Relaxed structures from a DFT study of interstitial Ni in HfO2 (P21/c)

They can include metastable forms, forms that only their symmetry keeps from distorting, and reference structures, such as a clean host or a free molecule. Many lattices were held, and may come from another functional.

A supercell with the defect (24 Hf, 1 Ni and 48 O atoms, charge +2), relaxed in r2SCAN:
73
Lattice="5.95 -5.1583 -5.2013 5.95 5.1583 -5.2013 9.3195 0 5.1823" pbc="T T T"
Hf 12.784 0.225 -8.895
O 11.214 1.338 -7.916
O 11.725 -1.317 -7.712
O 8.419 0.848 -6.971
O 13.502 0.887 -6.973
Hf 10.139 -0.204 -6.739
Hf 15.179 -0.218 -6.683
Hf 7.272 -2.792 -6.288
Hf 7.243 2.361 -6.275
O 14.05 -1.751 -6.013
O 8.994 -1.729 -6.03
O 8.961 3.421 -6.016
O 10.795 1.246 -5.324
O 15.864 1.259 -5.295
O 6.208 -1.251 -5.079
O 11.307 -1.259 -5.127
O 16.375 -1.246 -5.098
O 6.208 3.922 -5.106
O 7.985 -3.417 -4.39
O 13.12 1.751 -4.41
O 7.962 1.725 -4.338
Hf 9.7 -2.358 -4.151
Hf 14.865 -2.359 -4.132
Hf 14.873 2.741 -4.123
Hf 9.671 2.782 -4.128
Hf 6.821 0.176 -3.681
Hf 11.991 0.217 -3.739
Hf 17.032 0.203 -3.683
O 18.751 -0.849 -3.451
O 13.668 -0.887 -3.449
O 8.591 -0.829 -3.417
O 8.559 4.329 -3.406
O 10.407 1.33 -2.755
O 10.276 -3.795 -2.662
O 5.31 1.336 -2.682
O 15.446 1.316 -2.71
O 10.944 -1.364 -2.559
O 5.77 -1.319 -2.472
O 15.956 -1.338 -2.506
O 10.813 3.828 -2.466
O 12.629 -4.33 -1.805
O 2.472 0.85 -1.793
O 12.661 0.829 -1.815
O 7.614 0.806 -1.68
Hf 9.521 -0.196 -1.646
Hf 4.175 -0.22 -1.508
Hf 14.387 -0.226 -1.528
Hf 6.355 -2.8 -1.089
Hf 11.52 -2.801 -1.07
Hf 6.347 2.417 -1.098
Hf 11.549 2.375 -1.093
O 13.258 3.433 -0.882
O 13.235 -1.742 -0.831
O 8.1 -1.611 -0.801
O 9.993 1.256 -0.15
O 15.012 -3.908 -0.142
O 15.012 1.236 -0.115
O 4.813 1.256 -0.075
Ni 7.635 -0.001 -0.01
O 5.278 -1.256 0.131
O 10.457 -1.256 0.055
O 12.226 -3.43 0.809
O 7.17 1.609 0.781
O 12.259 1.737 0.795
Hf 13.948 -2.367 1.067
Hf 13.978 2.797 1.054
Hf 11.095 0.219 1.488
Hf 5.749 0.195 1.627
O 7.656 -0.807 1.66
O 12.798 -0.85 1.774
O 9.5 1.318 2.453
O 9.96 -1.337 2.663
Hf 8.449 -0.177 3.661

A supercell with the defect (48 Hf, 1 Ni and 96 O atoms, charge +2), relaxed in r2SCAN:
145
Lattice="-4.2297 10.3166 -5.1886 -4.2297 -10.3166 -5.1886 -6.8102 0 10.3962" pbc="T T T"
Hf -7.564 0.228 -8.857
O -8.634 -1.326 -7.679
O -6.849 -4.315 -6.974
O -6.822 0.907 -6.964
Hf -10.215 -0.228 -6.702
Hf -7.991 -2.79 -6.266
Hf -8.054 2.343 -6.258
O -6.278 -1.723 -5.999
O -6.318 3.546 -5.973
O -4.485 -9.068 -5.29
O -4.482 -3.917 -5.277
O -9.572 1.243 -5.289
O -4.489 1.269 -5.294
O -4.421 6.416 -5.327
Ni -6.775 5.159 -5.185
O -9.065 -1.247 -5.081
O -7.267 -3.431 -4.371
O -7.255 1.748 -4.375
O -7.231 6.771 -4.398
Hf -5.559 -7.526 -4.105
Hf -5.549 -2.368 -4.108
Hf -10.623 -2.349 -4.098
Hf -5.495 2.736 -4.104
Hf -5.496 7.975 -4.112
Hf -3.344 -4.983 -3.668
Hf -8.431 -4.945 -3.667
Hf -8.428 0.218 -3.668
Hf -3.326 0.207 -3.667
Hf -3.317 5.377 -3.687
Hf -8.665 5.363 -3.551
O -6.759 4.356 -3.514
O -6.701 -6.001 -3.397
O -11.8 -0.851 -3.395
O -6.706 -0.844 -3.41
O -4.916 -8.99 -2.692
O -9.99 -3.822 -2.697
O -4.858 -3.827 -2.666
O -9.993 1.342 -2.693
O -4.901 1.324 -2.698
O -4.913 6.488 -2.723
O -4.407 -6.487 -2.458
O -9.494 -1.318 -2.481
O -4.419 -1.323 -2.483
O -4.463 3.828 -2.516
O -9.543 3.84 -2.447
O -7.698 -4.298 -1.769
O -2.614 0.845 -1.771
O -12.79 0.852 -1.768
O -7.7 0.856 -1.778
O -7.738 6.014 -1.783
O -2.561 -4.356 -1.667
Hf -6.003 -5.376 -1.495
Hf -11.061 -0.205 -1.509
Hf -5.994 -0.207 -1.514
Hf -5.976 4.984 -1.514
Hf -8.874 -2.789 -1.07
Hf -3.825 -2.735 -1.078
Hf -8.858 2.366 -1.065
Hf -3.771 2.369 -1.074
Hf -8.875 7.554 -1.049
O -7.128 3.439 -0.868
O -7.156 -6.896 -0.811
O -12.21 -1.717 -0.793
O -7.143 -1.722 -0.807
O -2.065 -1.747 -0.806
O -2.053 3.432 -0.811
O -7.143 8.594 -0.802
O -10.434 -3.908 -0.096
O -5.362 -3.9 -0.059
O -5.335 1.242 -0.107
O -10.426 1.252 -0.096
O -10.425 6.409 -0.084
O -5.34 6.409 -0.118
O -9.926 -6.408 0.122
O -4.899 -6.416 0.145
O -4.831 -1.268 0.112
O -9.923 -1.242 0.122
O -9.935 3.909 0.11
O -4.838 3.918 0.095
O -8.15 -8.599 0.819
O -13.204 -3.419 0.837
O -8.151 -3.42 0.838
O -13.217 1.724 0.828
O -8.127 1.742 0.818
O -3.042 1.724 0.817
O -8.113 6.902 0.819
Hf -6.458 -7.539 1.094
Hf -11.484 -2.357 1.107
Hf -6.45 -2.341 1.089
Hf -11.485 2.764 1.075
Hf -6.391 2.789 1.07
Hf -9.308 -4.942 1.532
Hf -9.294 0.218 1.525
Hf -4.203 0.212 1.525
Hf -9.231 5.371 1.48
O -7.572 -5.99 1.799
O -2.498 -0.906 1.782
O -12.664 -0.847 1.81
O -7.574 -0.831 1.79
O -12.622 4.303 1.809
O -7.527 4.322 1.756
O -10.87 -3.825 2.512
O -5.858 -3.787 2.543
O -10.857 1.324 2.507
O -5.771 1.331 2.488
O -10.816 6.477 2.473
O -10.37 -6.494 2.723
O -10.359 -1.33 2.726
O -5.273 -1.323 2.707
O -10.272 3.788 2.671
O -5.26 3.826 2.703
O -10.367 8.976 2.719
O -8.557 0.832 3.425
O -3.467 0.848 3.405
O -8.558 5.991 3.415
O -8.603 -4.321 3.458
Hf -11.695 4.955 3.577
Hf -11.929 -5.371 3.693
Hf -6.899 -5.37 3.735
Hf -11.927 -0.212 3.689
Hf -6.836 -0.217 3.689
Hf -6.822 4.943 3.682
Hf -9.737 -7.966 4.124
Hf -9.739 -2.788 4.145
Hf -9.68 2.342 4.125
Hf -4.647 2.358 4.108
Hf -9.673 7.54 4.12
O -8.018 -6.901 4.395
O -8.004 -1.741 4.397
O -7.979 3.42 4.377
O -6.207 1.243 5.092
O -10.79 -6.408 5.333
O -5.704 -1.251 5.311
O -10.795 -1.241 5.321
O -10.769 3.901 5.273
O -10.788 9.075 5.315
O -8.987 1.723 6.021
O -9.002 -3.438 6.082
Hf -7.273 -2.366 6.28
Hf -7.257 2.79 6.284
Hf -5.07 0.206 6.724
O -8.431 -0.855 6.993
O -8.433 4.299 6.983
O -6.637 1.319 7.695
Hf -7.702 -0.217 8.882

A supercell with the defect (24 Hf, 1 Ni and 48 O atoms, charge +2), relaxed in HSE06:
73
Lattice="5.9533 -5.1465 -5.1997 5.9533 5.1465 -5.1997 9.3196 0 5.1751" pbc="T T T"
Hf 12.791 0.224 -8.891
O 11.228 1.334 -7.916
O 11.721 -1.312 -7.71
O 8.432 0.861 -6.981
O 13.512 0.891 -6.985
Hf 10.142 -0.201 -6.74
Hf 15.182 -0.217 -6.685
Hf 7.276 -2.784 -6.283
Hf 7.249 2.357 -6.269
O 8.989 -1.71 -6.015
O 14.046 -1.737 -5.999
O 8.959 3.428 -6
O 10.808 1.248 -5.326
O 15.876 1.257 -5.295
O 11.302 -1.255 -5.128
O 6.203 -1.247 -5.073
O 16.37 -1.247 -5.097
O 6.202 3.912 -5.104
O 7.996 -3.421 -4.401
O 13.132 1.739 -4.424
O 7.975 1.711 -4.349
Hf 9.702 -2.351 -4.155
Hf 14.862 -2.352 -4.133
Hf 14.876 2.735 -4.127
Hf 9.676 2.779 -4.131
Hf 6.825 0.178 -3.676
Hf 11.996 0.219 -3.738
Hf 17.036 0.203 -3.683
O 13.666 -0.889 -3.438
O 18.746 -0.86 -3.442
O 8.587 -0.836 -3.406
O 8.555 4.307 -3.393
O 10.414 1.325 -2.757
O 10.283 -3.787 -2.661
O 5.32 1.334 -2.683
O 15.457 1.314 -2.713
O 10.942 -1.358 -2.562
O 5.765 -1.314 -2.471
O 15.95 -1.332 -2.507
O 10.811 3.823 -2.466
O 12.638 -4.309 -1.817
O 12.67 0.842 -1.831
O 2.482 0.863 -1.806
Hf 9.522 -0.198 -1.654
O 7.616 0.805 -1.678
Hf 4.175 -0.217 -1.51
Hf 14.387 -0.222 -1.532
Hf 6.363 -2.793 -1.091
Hf 11.523 -2.794 -1.068
Hf 6.349 2.413 -1.096
Hf 11.549 2.37 -1.092
O 13.25 3.437 -0.874
O 13.229 -1.724 -0.822
O 8.105 -1.601 -0.796
O 15.022 -3.897 -0.15
O 9.992 1.249 -0.153
O 15.023 1.236 -0.119
O 4.82 1.256 -0.075
Ni 7.636 0.001 -0.012
O 10.452 -1.255 0.052
O 5.279 -1.248 0.13
O 12.236 -3.435 0.792
O 7.167 1.602 0.773
O 12.266 1.721 0.776
Hf 13.976 2.791 1.046
Hf 13.949 -2.361 1.06
Hf 11.097 0.219 1.487
Hf 5.75 0.2 1.631
O 7.656 -0.803 1.655
O 12.79 -0.861 1.782
O 9.507 1.316 2.447
O 9.952 -1.332 2.659
Hf 8.446 -0.176 3.652

A supercell with the defect (24 Hf, 1 Ni and 48 O atoms, charge +2), relaxed in PBEsol:
73
Lattice="5.9388 -5.1564 -5.1834 5.9388 5.1564 -5.1834 9.2859 0 5.1461" pbc="T T T"
Hf 12.75 0.234 -8.864
O 11.183 1.34 -7.881
O 11.705 -1.318 -7.694
O 8.393 0.832 -6.931
O 13.466 0.881 -6.943
Hf 10.121 -0.209 -6.718
Hf 15.146 -0.222 -6.669
Hf 7.252 -2.796 -6.265
Hf 7.223 2.356 -6.253
Hf 12.267 2.357 -6.271
O 14.019 -1.763 -6.01
O 8.982 -1.745 -6.027
O 8.949 3.404 -6.012
O 10.762 1.245 -5.302
O 15.819 1.257 -5.282
O 11.283 -1.256 -5.121
O 6.201 -1.249 -5.071
O 16.339 -1.243 -5.101
O 6.201 3.925 -5.095
O 7.959 -3.399 -4.364
O 13.082 1.764 -4.393
O 7.934 1.742 -4.315
Hf 9.681 -2.35 -4.141
Hf 14.834 -2.356 -4.132
Hf 9.65 2.788 -4.118
Hf 14.838 2.751 -4.121
Hf 6.799 0.182 -3.673
Hf 11.955 0.224 -3.734
Hf 16.98 0.211 -3.685
O 13.635 -0.879 -3.46
O 18.708 -0.83 -3.472
O 8.574 -0.812 -3.424
O 8.544 4.346 -3.412
O 10.243 -3.788 -2.653
O 5.291 1.336 -2.669
O 10.379 1.335 -2.747
O 15.397 1.32 -2.709
O 10.919 -1.366 -2.567
O 5.76 -1.319 -2.476
O 15.918 -1.338 -2.522
O 10.783 3.823 -2.472
O 12.588 -4.342 -1.795
O 2.458 0.833 -1.772
O 12.619 0.812 -1.808
O 7.597 0.804 -1.682
Hf 9.497 -0.196 -1.648
Hf 4.169 -0.223 -1.506
Hf 14.352 -0.232 -1.539
Hf 11.481 -2.805 -1.078
Hf 6.325 2.407 -1.098
Hf 11.513 2.37 -1.102
O 13.203 -1.756 -0.856
O 13.229 3.416 -0.905
O 8.075 -1.607 -0.812
O 9.96 1.256 -0.153
O 14.962 -3.906 -0.148
O 14.961 1.233 -0.125
O 4.794 1.255 -0.073
O 10.43 -1.253 0.037
Ni 7.612 0.001 -0.018
O 5.264 -1.254 0.117
O 12.18 -3.409 0.808
O 7.149 1.608 0.776
O 12.214 1.754 0.793
Hf 13.91 -2.359 1.045
Hf 13.94 2.802 1.034
Hf 11.055 0.225 1.47
O 7.627 -0.803 1.646
Hf 5.726 0.198 1.612
O 12.765 -0.832 1.736
O 9.463 1.32 2.44
O 9.932 -1.334 2.632
Hf 8.425 -0.181 3.637
